Relaxed structures: Ir3Si

Biaxial strain was applied to Ir3Si in the (110) plane. Positive strain is tensile. The atoms and the rest of the lattice relaxed, so that the only stress is the imposed one.

Ir3Si (I4/mcm), -1% biaxial strain in the (110) plane, relaxed in r2SCAN (VASP):
{"group": "Fmmm", "cell": {"a": 7.355, "b": 7.494, "c": 7.914}, "sites": [["Ir", "8f", 0.25, 0.25, 0.25], ["Ir", "8g", 0.1844, 0, 0.5], ["Ir", "8h", 0, 0.1841, 0], ["Si", "8i", 0, 0, 0.2492]]}

Ir3Si (I4/mcm), -1% biaxial strain in the (110) plane, relaxed in PBEsol (GPAW):
{"group": "Fmmm", "cell": {"a": 7.308, "b": 7.448, "c": 7.904}, "sites": [["Ir", "8f", 0.25, 0.25, 0.25], ["Ir", "8g", 0.186, 0, 0.5], ["Ir", "8h", 0, 0.186, 0], ["Si", "8i", 0, 0, 0.2491]]}

Ir3Si (I4/mcm), -2% biaxial strain in the (110) plane, relaxed in r2SCAN (VASP):
{"group": "Fmmm", "cell": {"a": 7.281, "b": 7.564, "c": 7.834}, "sites": [["Ir", "8f", 0.25, 0.25, 0.25], ["Ir", "8g", 0.1851, 0, 0.5], ["Ir", "8h", 0, 0.1846, 0], ["Si", "8i", 0, 0, 0.2483]]}

Ir3Si (I4/mcm), -2% biaxial strain in the (110) plane, relaxed in PBEsol (GPAW):
{"group": "Fmmm", "cell": {"a": 7.235, "b": 7.521, "c": 7.824}, "sites": [["Ir", "8f", 0.25, 0.25, 0.25], ["Ir", "8g", 0.1865, 0, 0.5], ["Ir", "8h", 0, 0.1868, 0], ["Si", "8i", 0, 0, 0.2479]]}

Ir3Si (I4/mcm), -3% biaxial strain in the (110) plane, relaxed in r2SCAN (VASP):
{"group": "Fmmm", "cell": {"a": 7.207, "b": 7.644, "c": 7.754}, "sites": [["Ir", "8f", 0.25, 0.25, 0.25], ["Ir", "8g", 0.1858, 0, 0], ["Ir", "8h", 0, 0.1856, 0.5], ["Si", "8i", 0, 0, 0.253]]}

Ir3Si (I4/mcm), -3% biaxial strain in the (110) plane, relaxed in PBEsol (GPAW):
{"group": "Fmmm", "cell": {"a": 7.161, "b": 7.606, "c": 7.744}, "sites": [["Ir", "8f", 0.25, 0.25, 0.25], ["Ir", "8g", 0.1871, 0, 0], ["Ir", "8h", 0, 0.1882, 0.5], ["Si", "8i", 0, 0, 0.2536]]}

Ir3Si (I4/mcm), -3% biaxial strain in the (110) plane, other dimensions held, relaxed in r2SCAN (VASP):
{"group": "Fmmm", "cell": {"a": 7.207, "b": 7.43, "c": 7.754}, "sites": [["Ir", "8f", 0.25, 0.25, 0.25], ["Ir", "8g", 0.186, 0, 0], ["Ir", "8h", 0, 0.1861, 0.5], ["Si", "8i", 0, 0, 0.2516]]}

Ir3Si (I4/mcm), -3% biaxial strain in the (110) plane, other dimensions held, relaxed in PBEsol (GPAW):
{"group": "Fmmm", "cell": {"a": 7.161, "b": 7.382, "c": 7.744}, "sites": [["Ir", "8f", 0.25, 0.25, 0.25], ["Ir", "8g", 0.1873, 0, 0], ["Ir", "8h", 0, 0.1878, 0.5], ["Si", "8i", 0, 0, 0.2518]]}
